CuFeOTe (P4/nmm)

CuFeOTe was derived from CuFeOS (P4/nmm) by replacing S by Te.

How was it computed?
We optimised the atoms and lattice with plane-wave rev-vdW-DF2 in VASP, keeping the symmetry. We then ran SCAN (VASP) on the result.

Computing times, on virtual CPUs of a shared server
Method | k-points | Work | Runs | Total CPU time
SCAN (VASP) | 10×10×5 | 3 cells of 8 atoms, fixed geometry | 3 | 8.1 h
This crystal was computed as one of a series. A total includes any relaxation, mostly from another method's geometry, and further runs for band edges, spin states, other properties or references, whose cells and meshes can differ.

The cell's proportions changed by 25% as it relaxed. A machine-learned potential finds that this structure, once disturbed, distorts and gains at least 16 meV per atom. The density of states is a broadened average over interpolated bands, and can be 20% or more from the value at the Fermi level itself. The spins were started parallel, and another order may lie lower.

What does the calculation predict?
Method | Formation energy (eV/atom) | Spin moment per atom (μB) | Volume per atom (Å³) | Density of states at E_F (states/eV per atom)
rev-vdW-DF2 | −0.416 | 0.87 | 17.96 | 0.90
SCAN | n/a | 1.06 | n/a | 0.64

It has no band gap in rev-vdW-DF2, and the states at the Fermi level are mainly Fe d.

Where are the atoms?
The crystal is tetragonal, P4/nmm (No. 129, origin choice 1), with a = 3.879 Å, c = 9.547 Å. Its sites are O 2c (0, 1/2, 0.023); Te 2c (1/2, 0, 0.315); Fe 2a (0, 0, 0); Cu 2b (0, 0, 1/2).